Relaxed structures: V2CoGa

Shear strain was applied to V2CoGa between [001] and [010]. The strain is the decrease of the right angle between them, in hundredths of a radian. Indices refer to the conventional cell of the ordered crystal (Immm). Only the atoms relaxed in the strained cells.

V2CoGa (Immm), relaxed in PBEsol (GPAW):
{"group": "Immm", "cell": {"a": 2.994, "b": 3.91, "c": 8.377}, "sites": [["Co", "2b", 0, 0.5, 0.5], ["Ga", "2d", 0, 0.5, 0], ["V", "4i", 0, 0, 0.2417]]}

V2CoGa (Immm), relaxed in vdW-DF2 (VASP):
{"group": "Immm", "cell": {"a": 3.123, "b": 4.002, "c": 8.556}, "sites": [["Co", "2b", 0, 0.5, 0.5], ["Ga", "2d", 0, 0.5, 0], ["V", "4i", 0, 0, 0.2404]]}

V2CoGa (Immm), +1.12% shear strain between [001] and [010], relaxed in r2SCAN (VASP):
{"group": "C2/m", "cell": {"a": 9.203, "b": 3.004, "c": 3.928, "beta": 114.62}, "sites": [["Co", "2b", 0, 0.5, 0], ["Ga", "2c", 0, 0, 0.5], ["V", "4i", 0.24, 0, 0.2399]]}

V2CoGa (Immm), +1.12% shear strain between [001] and [010], relaxed in PBEsol (GPAW):
{"group": "C2/m", "cell": {"a": 9.205, "b": 2.994, "c": 3.91, "beta": 114.5}, "sites": [["Co", "2b", 0, 0.5, 0], ["Ga", "2c", 0, 0, 0.5], ["V", "4i", 0.2417, 0, 0.2416]]}

V2CoGa (Immm), +1.12% shear strain between [001] and [010], relaxed in vdW-DF2 (VASP):
{"group": "C2/m", "cell": {"a": 9.405, "b": 3.123, "c": 4.002, "beta": 114.54}, "sites": [["Co", "2b", 0, 0.5, 0], ["Ga", "2c", 0, 0, 0.5], ["V", "4i", 0.2404, 0, 0.2403]]}

V2CoGa (Immm), +2.25% shear strain between [001] and [010], relaxed in r2SCAN (VASP):
{"group": "C2/m", "cell": {"a": 9.163, "b": 3.004, "c": 3.928, "beta": 114.09}, "sites": [["Co", "2b", 0, 0.5, 0], ["Ga", "2c", 0, 0, 0.5], ["V", "4i", 0.2401, 0, 0.2398]]}

V2CoGa (Immm), +2.25% shear strain between [001] and [010], relaxed in PBEsol (GPAW):
{"group": "C2/m", "cell": {"a": 9.165, "b": 2.994, "c": 3.911, "beta": 113.96}, "sites": [["Co", "2b", 0, 0.5, 0], ["Ga", "2c", 0, 0, 0.5], ["V", "4i", 0.2418, 0, 0.2415]]}

V2CoGa (Immm), +2.25% shear strain between [001] and [010], relaxed in vdW-DF2 (VASP):
{"group": "C2/m", "cell": {"a": 9.364, "b": 3.123, "c": 4.002, "beta": 114.0}, "sites": [["Co", "2b", 0, 0.5, 0], ["Ga", "2c", 0, 0, 0.5], ["V", "4i", 0.2404, 0, 0.2403]]}

V2CoGa (Immm), +3.38% shear strain between [001] and [010], relaxed in r2SCAN (VASP):
{"group": "C2/m", "cell": {"a": 9.123, "b": 3.004, "c": 3.929, "beta": 113.55}, "sites": [["Co", "2b", 0, 0.5, 0], ["Ga", "2c", 0, 0, 0.5], ["V", "4i", 0.2401, 0, 0.2398]]}

V2CoGa (Immm), +3.38% shear strain between [001] and [010], relaxed in PBEsol (GPAW):
{"group": "C2/m", "cell": {"a": 9.125, "b": 2.994, "c": 3.911, "beta": 113.43}, "sites": [["Co", "2b", 0, 0.5, 0], ["Ga", "2c", 0, 0, 0.5], ["V", "4i", 0.2418, 0, 0.2414]]}

V2CoGa (Immm), +3.38% shear strain between [001] and [010], relaxed in vdW-DF2 (VASP):
{"group": "C2/m", "cell": {"a": 9.324, "b": 3.123, "c": 4.002, "beta": 113.47}, "sites": [["Co", "2b", 0, 0.5, 0], ["Ga", "2c", 0, 0, 0.5], ["V", "4i", 0.2405, 0, 0.2404]]}
